Crystal record: Ag2ZnSnS2Te2 (P1)

Ag2ZnSnS2Te2 was modelled from Ag2ZnSnS2Te2 (Fmm2) by rearranging the Ag and Sn atoms into a pattern of space group P1.

The geometry is from PBEsol (GPAW, 550 eV cutoff). Values from the machine-learned potential MACE-MPA-0 follow a separate relaxation.

Computing times, on virtual CPUs of a shared Intel Xeon server
Method | k-points | One run
PBEsol (GPAW) | 4×4×4 | 7.5 min on 8 CPUs
r2SCAN (GPAW) | 4×4×4 | 54 min on 8 CPUs
HSE06 (VASP) | 3×3×2 | not given
MACE-MPA-0 | n/a | under 1 s on 1 CPU
One run is the wall time to compute the 16-atom cell from scratch, at fixed geometry with those k-points, plus any analysis of its bands, orbitals and charges, which differs between methods.

The formation energy's elemental references include the S8 molecule. The density of states is a broadened average over interpolated bands, and can be 20% or more from the value at the Fermi level itself.

The crystal is triclinic (P1). Its primitive cell in POSCAR format:
Ag2ZnSnS2Te2
1.0
0.0773 -4.277 -6.1154
-0.0319 -4.2059 6.0645
-8.2249 0.0406 0.0714
S Zn Ag Sn Te
4 2 4 2 4
Direct
0.1081 0.9067 0.2418
0.6213 0.3874 0.7371
0.0964 0.8882 0.7619
0.5972 0.3839 0.2638
0.7095 0.254 0.504
0.2156 0.8313 0.9998
0.2675 0.2359 0.7445
0.7496 0.7596 0.2543
0.7485 0.7502 0.7434
0.2119 0.7974 0.5094
0.2332 0.2628 0.2592
0.7279 0.2649 0.9938
0.5921 0.8873 0.4976
0.1457 0.4397 0.9809
0.0904 0.4014 0.516
0.575 0.8592 0.9924

Formation energy (eV/atom): PBEsol gives −0.183, MACE-MPA-0 gives −0.233
Volume per atom (Å³): PBEsol gives 26.55, MACE-MPA-0 gives 28.33
Bulk modulus (GPa): MACE-MPA-0 gives 33
Density of states within 0.4 eV of E_F (states/eV per atom): PBEsol gives 0.34

It has no band gap in PBEsol.

At 0 K, MACE-MPA-0 finds no imaginary vibration at the zone centre. In PBEsol another ordering, of space group Fmm2, lies 50 meV/atom lower.